Relaxed structures: HfTaNbN3

Hydrostatic pressure was applied to HfTaNbN3. The atoms and the lattice relaxed at each pressure.

HfTaNbN3 (Imm2), at 4 GPa, relaxed in PBEsol (VASP):
{"group": "Imm2", "cell": {"a": 3.094, "b": 4.381, "c": 9.445}, "sites": [["Hf", "2b", 0, 0.5, 0.0032], ["N", "2a", 0, 0, 0.3409], ["N", "2a", 0, 0, 0.6629], ["N", "2a", 0, 0, 0.9946], ["Nb", "2b", 0, 0.5, 0.6753], ["Ta", "2b", 0, 0.5, 0.3231]]}

HfTaNbN3 (Imm2), at 8 GPa, relaxed in PBEsol (VASP):
{"group": "Imm2", "cell": {"a": 3.082, "b": 4.367, "c": 9.4}, "sites": [["Hf", "2b", 0, 0.5, 0.003], ["N", "2a", 0, 0, 0.3403], ["N", "2a", 0, 0, 0.6634], ["N", "2a", 0, 0, 0.995], ["Nb", "2b", 0, 0.5, 0.6744], ["Ta", "2b", 0, 0.5, 0.3239]]}

HfTaNbN3 (Imm2), at 16 GPa, relaxed in PBEsol (VASP):
{"group": "Imm2", "cell": {"a": 3.061, "b": 4.339, "c": 9.318}, "sites": [["Hf", "2b", 0, 0.5, 0.0028], ["N", "2a", 0, 0, 0.3396], ["N", "2a", 0, 0, 0.664], ["N", "2a", 0, 0, 0.9955], ["Nb", "2b", 0, 0.5, 0.6732], ["Ta", "2b", 0, 0.5, 0.3249]]}
